Crystal record: Mg4Pt3AuGa2 (C2)

Mg4Pt3AuGa2 was built from Mg2Pt2Ga (Immm) by replacing 25% of the Pt by Au in an ordered pattern.

How was it computed?
We optimised the atoms and lattice with plane-wave r2SCAN in our DFT code, keeping the symmetry. For comparison we relaxed it with PBEsol (our DFT code) and the machine-learned potential PET-OMat-S.

Computing times, on virtual CPUs of a shared AMD EPYC server
Method | k-points | One run
r2SCAN (our DFT code) | 7×7×7 | 3.3 min on 1 CPU
PBEsol (our DFT code) | 7×7×7 | 2.4 min on 1 CPU
r2SCAN+rVV10 (VASP) | 7×7×7 | not given
PET-OMat-S | n/a | under 1 s on 1 CPU
One run is the wall time to compute the 10-atom cell from scratch, at fixed geometry with those k-points, plus any analysis of its bands, orbitals and charges, which differs between methods.

The density of states is a broadened average over interpolated bands, and can be 20% or more from the value at the Fermi level itself.

What does the calculation predict?
Formation energy (eV/atom): r2SCAN gives −0.741, PBEsol gives −0.688, PET-OMat-S gives −0.690
Volume per atom (Å³): r2SCAN gives 17.73, PBEsol gives 17.60, PET-OMat-S gives 18.20
Bulk modulus (GPa): PBEsol gives 105, PET-OMat-S gives 91
Density of states within 0.4 eV of E_F (states/eV per atom): r2SCAN gives 0.30, PBEsol gives 0.31
Shear modulus (GPa): PBEsol gives 43, PET-OMat-S gives 32

It has no band gap in r2SCAN.

What is known of its stability?
At 0 K, r2SCAN finds no imaginary vibration at the zone centre. Its r2SCAN energy of mixing from Mg2Pt2Ga and Mg2Au2Ga in the Immm structure is −6 meV/atom.

Where are the atoms?
data_Mg4Pt3AuGa2
_symmetry_space_group_name_H-M 'C2'
_symmetry_Int_Tables_number 5
_cell_length_a 8.866
_cell_length_b 5.482
_cell_length_c 8.275
_cell_angle_alpha 90
_cell_angle_beta 118.17
_cell_angle_gamma 90
loop_
_atom_site_label
_atom_site_fract_x
_atom_site_fract_y
_atom_site_fract_z
Mg1 0.3105 0.9956 0.1624
Mg2 0.3056 0.0049 0.6444
Ga1 0.4873 0.4922 0.2486
Au1 0 0.2718 0
Pt1 0 0.2528 0.5
Pt2 0 0.7566 0
Pt3 0 0.7334 0.5